Relaxed structures: Hg2SSe

In Hg2SSe, every Hg atom was replaced by Zn, Cd or Pb. Each began in the structure of Hg2SSe, and the atoms and the lattice relaxed within its symmetry.

Hg2SSe (R-3m), unstable to distortion according to a learned potential, relaxed in r2SCAN (VASP):
{"group": "R-3m", "cell": {"a": 3.986, "c": 19.584}, "sites": [["Hg", "6c", 0, 0, 0.2531], ["S", "3a", 0, 0, 0], ["Se", "3b", 0, 0, 0.5]]}

Zn2SSe (R-3m), unstable to distortion according to a learned potential, relaxed in r2SCAN (VASP):
{"group": "R-3m", "cell": {"a": 3.667, "c": 18.021}, "sites": [["S", "3a", 0, 0, 0], ["Se", "3b", 0, 0, 0.5], ["Zn", "6c", 0, 0, 0.2536]]}

Zn2SSe (R-3m), unstable to distortion according to a learned potential, relaxed in PBEsol (Quantum ESPRESSO):
{"group": "R-3m", "cell": {"a": 3.623, "c": 17.933}, "sites": [["S", "3a", 0, 0, 0], ["Se", "3b", 0, 0, 0.5], ["Zn", "6c", 0, 0, 0.2542]]}

Pb2SSe (R-3m), held on the lattice of Hg2SSe, relaxed in r2SCAN (VASP):
{"group": "R-3m", "cell": {"a": 3.986, "c": 19.583}, "sites": [["Pb", "6c", 0, 0, 0.2535], ["S", "3a", 0, 0, 0], ["Se", "3b", 0, 0, 0.5]]}

Pb2SSe (R-3m), held on the lattice of Hg2SSe, relaxed in PBEsol (Quantum ESPRESSO):
{"group": "R-3m", "cell": {"a": 3.93, "c": 19.351}, "sites": [["Pb", "6c", 0, 0, 0.2537], ["S", "3a", 0, 0, 0], ["Se", "3b", 0, 0, 0.5]]}
